Relaxed structures: NiAl2

In NiAl2, one Al atom in 18 was replaced by Zn, Ge or Sn. All runs used one cell of 27 atoms, in which the atoms and the lattice relaxed.

Zn substituting for Al in NiAl2 (P-3m1), 1 in 18, relaxed in PBEsol (VASP):
{"group": "R3m", "cell": {"a": 8.322, "c": 18.181}, "sites": [["Al", "3a", 0, 0, 0.4536], ["Al", "3a", 0, 0, 0.7868], ["Al", "9b", 0.222, 0.4441, 0.3244], ["Al", "9b", 0.2221, 0.111, 0.9908], ["Al", "9b", 0.2222, 0.4444, 0.9912], ["Al", "18c", 0.002, 0.3353, 0.7871], ["Ni", "9b", 0.1109, 0.5554, 0.8897], ["Ni", "9b", 0.111, 0.5555, 0.2221], ["Ni", "9b", 0.1111, 0.2222, 0.8888], ["Zn", "3a", 0, 0, 0.1161]]}

Ge substituting for Al in NiAl2 (P-3m1), 1 in 18, relaxed in PBEsol (VASP):
{"group": "R3m", "cell": {"a": 8.367, "c": 18.084}, "sites": [["Al", "3a", 0, 0, 0.453], ["Al", "3a", 0, 0, 0.7866], ["Al", "9b", 0.2208, 0.4417, 0.6578], ["Al", "9b", 0.2218, 0.4436, 0.9918], ["Al", "9b", 0.222, 0.111, 0.6572], ["Al", "18c", 0.0014, 0.334, 0.4534], ["Ge", "3a", 0, 0, 0.1196], ["Ni", "9b", 0.1102, 0.2205, 0.2221], ["Ni", "9b", 0.1105, 0.221, 0.8895], ["Ni", "9b", 0.1108, 0.2217, 0.555]]}

Sn substituting for Al in NiAl2 (P-3m1), 1 in 18, relaxed in PBEsol (VASP):
{"group": "R3m", "cell": {"a": 8.438, "c": 18.188}, "sites": [["Al", "3a", 0, 0, 0.4527], ["Al", "3a", 0, 0, 0.7877], ["Al", "9b", 0.2197, 0.4394, 0.6546], ["Al", "9b", 0.22, 0.11, 0.6589], ["Al", "9b", 0.222, 0.4441, 0.9911], ["Al", "18c", 0.0001, 0.3391, 0.1203], ["Ni", "9b", 0.099, 0.5495, 0.8909], ["Ni", "9b", 0.1089, 0.2179, 0.5553], ["Ni", "9b", 0.1099, 0.555, 0.5554], ["Sn", "3a", 0, 0, 0.1189]]}
